Computed properties of AsSbCl3I3 (P3)

AsSbCl3I3 was modelled from BiSbCl3I3 (P3; itself made from BiI3 by substitution) by replacing Bi by As.

Method
We optimised the atoms and lattice with plane-wave PBE+D3(BJ) in VASP, keeping the symmetry. We then ran the hybrid HSE06@PBE (GPAW) on the result. For comparison we relaxed it with the machine-learned potential MACE-MPA-0+D3(BJ).

Computing times, on virtual CPUs of a shared server
Method | k-points | One run
PBE+D3(BJ) (VASP) | 4×4×4 | not given
r2SCAN+D3(BJ) (GPAW) | 4×4×4 | 4.7 min on 2 CPUs
HSE06@PBE (GPAW) | 2×2×2 | 53 s on 2 CPUs
MACE-MPA-0+D3(BJ) | n/a | under 1 s on 1 CPU
One run is the wall time to compute the 8-atom cell from scratch, at fixed geometry with those k-points, plus any analysis of its bands, orbitals and charges, which differs between methods.

The HSE06@PBE k-mesh misses a band edge, which was reached by a step of 0.32 eV along the PBE+D3(BJ) bands. Spin-orbit coupling is left out of the properties listed below, though the crystal holds I. The formation energy's elemental references include the I2 molecule.

Structure
The crystal is trigonal (P3). Its primitive cell in fractional coordinates:
a, b, c = 7.097, 7.097, 6.338 Å; α, β, γ = 90°, 90°, 120°
Cl 0.7163 0.7218 0.7563
Cl 0.2782 0.9945 0.7563
Cl 0.0055 0.2837 0.7563
Sb 0.6667 0.3333 0.006
I 0.3384 0.3381 0.2576
I 0.9996 0.6616 0.2576
I 0.6619 0.0004 0.2576
As 0 0 0.9523

Stability
At 0 K, PBE+D3(BJ) finds no imaginary vibration at the zone centre.

Properties
Band gap (eV): PBE+D3(BJ) gives 2.41, HSE06@PBE gives 3.25
Formation energy (eV/atom): PBE+D3(BJ) gives −0.704, MACE-MPA-0+D3(BJ) gives −0.781
Volume per atom (Å³): PBE+D3(BJ) gives 34.56, MACE-MPA-0+D3(BJ) gives 36.02
Mean static permittivity: PBE+D3(BJ) gives 12.9

In PBE+D3(BJ) the gap is indirect; the valence edge is mainly I p.